Trigonal B3AlPSb3 from first principles

This crystal was built from Ga3AlPSb3 (R3m; itself made from GaSb by substitution) by replacing Ga by B.

Method
We optimised the atoms and lattice with plane-wave r2SCAN, keeping the symmetry. For comparison we relaxed it with PBEsol and the machine-learned potential MACE-MPA-0.

Computing times, on virtual CPUs of a shared AMD EPYC server
Method | k-points | One run
r2SCAN | 10×10×10 | 2.2 min on 1 CPU
PBEsol | 10×10×10 | 95 s on 1 CPU
r2SCAN+D3(BJ)-ATM | 10×10×10 | 74 s on 1 CPU
HSE06 | 10×10×10 | 60 s on 16 CPUs
MACE-MPA-0 | n/a | under 1 s on 1 CPU
One run is the wall time to compute the 8-atom cell from scratch, at fixed geometry with those k-points, plus any analysis of its bands, orbitals and charges, which differs between methods.

The formation energy's elemental references include orthorhombic P. The density of states is a broadened average over interpolated bands, and can be 20% or more from the value at the Fermi level itself.

Structure
data_B3AlPSb3
_symmetry_space_group_name_H-M 'R3m'
_symmetry_Int_Tables_number 160
_cell_length_a 3.722
_cell_length_b 3.722
_cell_length_c 37.688
_cell_angle_alpha 90
_cell_angle_beta 90
_cell_angle_gamma 120
loop_
_atom_site_label
_atom_site_fract_x
_atom_site_fract_y
_atom_site_fract_z
Al1 0 0 0.4924
P1 0 0 0.4301
B1 0 0 0.0013
B2 0 0 0.2545
B3 0 0 0.7485
Sb1 0 0 0.941
Sb2 0 0 0.1942
Sb3 0 0 0.6879

Stability
At 0 K, r2SCAN finds no imaginary vibration at the zone centre. In r2SCAN it is unstable against its elements.

Properties
Formation energy (eV/atom): r2SCAN gives 0.314, PBEsol gives 0.364, MACE-MPA-0 gives 0.307
Volume per atom (Å³): r2SCAN gives 18.83, PBEsol gives 18.41, MACE-MPA-0 gives 18.80
Bulk modulus (GPa): PBEsol gives 88, MACE-MPA-0 gives 96
Density of states at E_F (states/eV per atom): r2SCAN gives 0.17, PBEsol gives 0.25
Highest phonon at Γ (cm⁻¹): r2SCAN gives 600, PBEsol gives 595, MACE-MPA-0 gives 510

It has no band gap in r2SCAN. It has none in HSE06 either.